Relaxed structures: Au4Cu4Sn

Films of Au4Cu4Sn with (001) faces were cut to different thicknesses. Each has the bulk's composition, and bare surfaces. Indices refer to the conventional cell of the ordered crystal (I4/m). The in-plane lattice was held at the bulk's, and all atoms relaxed.

The (001) surface of Au4Cu4Sn (I4/m), 4.3 Å film, relaxed in PBEsol (VASP):
18
Lattice="7.986 0 0 0 7.986 0 0 0 15.1715" pbc="T T F"
Au 6.187 0.987 6.355
Au 0.987 1.799 6.355
Au 6.999 6.187 6.355
Au 1.799 6.999 6.355
Cu 3.523 1.107 6.568
Cu 6.879 3.523 6.568
Cu 1.107 4.463 6.568
Cu 4.463 6.879 6.568
Sn 3.993 3.993 6.766
Sn 0 0 8.405
Cu 5.101 0.47 8.604
Cu 0.47 2.886 8.604
Cu 7.516 5.101 8.604
Cu 2.886 7.516 8.604
Au 3.006 2.194 8.816
Au 5.792 3.006 8.816
Au 2.194 4.98 8.816
Au 4.98 5.792 8.816

The (001) surface of Au4Cu4Sn (I4/m), 6.5 Å film, relaxed in PBEsol (VASP):
27
Lattice="7.986 0 0 0 7.986 0 0 0 17.3429" pbc="T T F"
Au 6.205 0.923 6.492
Au 0.923 1.781 6.492
Sn 3.993 3.993 6.463
Au 7.063 6.205 6.492
Au 1.781 7.063 6.492
Cu 3.597 1.192 6.702
Cu 6.794 3.597 6.702
Cu 1.192 4.39 6.702
Cu 4.39 6.794 6.702
Sn 0 0 8.671
Cu 2.782 0.048 8.671
Au 5.322 2.539 8.671
Au 2.539 2.664 8.671
Cu 7.938 2.782 8.671
Cu 0.048 5.204 8.671
Au 5.447 5.322 8.671
Au 2.664 5.447 8.671
Cu 5.204 7.938 8.671
Cu 3.597 1.192 10.641
Cu 6.794 3.597 10.641
Cu 1.192 4.39 10.641
Cu 4.39 6.794 10.641
Au 6.205 0.923 10.851
Au 0.923 1.781 10.851
Sn 3.993 3.993 10.88
Au 7.063 6.205 10.851
Au 1.781 7.063 10.851

The (001) surface of Au4Cu4Sn (I4/m), 8.7 Å film, relaxed in PBEsol (VASP):
36
Lattice="7.986 0 0 0 7.986 0 0 0 19.5144" pbc="T T F"
Sn 3.993 3.993 6.447
Au 6.166 0.843 6.54
Au 0.843 1.82 6.54
Au 7.143 6.166 6.54
Au 1.82 7.143 6.54
Cu 3.568 1.177 6.775
Cu 6.809 3.568 6.775
Cu 1.177 4.418 6.775
Cu 4.418 6.809 6.775
Sn 0 0 8.639
Au 5.291 2.508 8.644
Au 2.508 2.695 8.644
Au 5.478 5.291 8.644
Au 2.695 5.478 8.644
Cu 2.759 0.074 8.85
Cu 7.912 2.759 8.85
Cu 0.074 5.228 8.85
Cu 5.228 7.912 8.85
Cu 4.067 1.235 10.664
Cu 1.235 3.919 10.664
Cu 6.752 4.067 10.664
Cu 3.919 6.752 10.664
Au 1.485 1.298 10.87
Au 6.688 1.485 10.87
Sn 3.993 3.993 10.876
Au 1.298 6.501 10.87
Au 6.501 6.688 10.87
Cu 5.17 0.425 12.739
Cu 0.425 2.816 12.739
Cu 7.561 5.17 12.739
Cu 2.816 7.561 12.739
Au 3.15 2.173 12.975
Au 5.813 3.15 12.975
Au 2.173 4.836 12.975
Au 4.836 5.813 12.975
Sn 0 0 13.067
